Crystal record: Tl2O2ClI (Pmm2)

This crystal was derived from Tl2O2ClBr (Pmm2) by replacing Br by I.

The geometry is from r2SCAN+D3(BJ) (our DFT code, 500 eV cutoff) under symmetry constraints. Single-point runs followed with HLE17 (VASP). Values from the hybrid HSE06+D3(BJ) (VASP) and rVV10 (our DFT code) follow a separate relaxation.

Computing times, on virtual CPUs of a shared AMD EPYC server
Method | k-points | One run
r2SCAN+D3(BJ) (our DFT code) | 10×9×4 | 96 s on 1 CPU
r2SCAN+D3(BJ) (VASP) | 10×9×4 | not given
rVV10 (our DFT code) | 10×9×4 | 57 s on 1 CPU
r2SCAN (our DFT code) | 10×9×4 | 56 s on 1 CPU
HLE17 (VASP) | 10×9×4 | not given
HSE06+D3(BJ) (VASP) | 4×4×2 | not given
One run is the wall time to compute the 6-atom cell from scratch, at fixed geometry with those k-points, plus any analysis of its bands, orbitals and charges, which differs between methods. Semilocal runs correct the energies, forces and stresses of HSE06+D3(BJ) (VASP) for a coarse k-mesh, and a single run's time leaves them out.

Spin-orbit coupling is left out of the properties listed below, though the crystal holds I and Tl. The formation energy's elemental references include the I2 molecule. HSE06+D3(BJ) (VASP): In tests on layered crystals, this functional made a layer's own lattice about 1% too small, and put the layers about 3% too close. HLE17 is the meta-GGA TPSS with its exchange raised by a quarter and its correlation halved, for band gaps. The HSE06+D3(BJ) k-mesh is coarse, which can put its gap about 0.05 eV off. The density of states is a broadened average over interpolated bands, and can be 20% or more from the value at the Fermi level itself.

The crystal is orthorhombic (Pmm2). Its primitive cell in JSON:
{"lattice_angstrom": [[-3.8383, 0.0, 0.0], [0.0, -4.163, 0.0], [0.0, 0.0, 8.859]], "species": ["O", "O", "Cl", "I", "Tl", "Tl"], "fractional": [[0.0, 0.5, 0.0825], [0.5, 0.0, 0.1543], [0.5, 0.0, 0.7942], [0.0, 0.5, 0.4883], [0.0, 0.0, 0.0008], [0.5, 0.5, 0.2418]]}

Band gap (eV): r2SCAN+D3(BJ) gives 0.11, HSE06+D3(BJ) gives 0.72, rVV10 gives 0.00, HLE17 gives 0.21
Formation energy (eV/atom): r2SCAN+D3(BJ) gives −0.779, HSE06+D3(BJ) gives −0.694, rVV10 gives −0.751
Volume per atom (Å³): r2SCAN+D3(BJ) gives 23.59, HSE06+D3(BJ) gives 22.51, rVV10 gives 24.27
Bulk modulus (GPa): rVV10 gives 33
Density of states at E_F (states/eV per atom): rVV10 gives 0.18
Shear modulus (GPa): rVV10 gives 13
Highest phonon at Γ (cm⁻¹): r2SCAN+D3(BJ) gives 549, rVV10 gives 509

At 0 K, r2SCAN+D3(BJ) finds no imaginary vibration at the zone centre.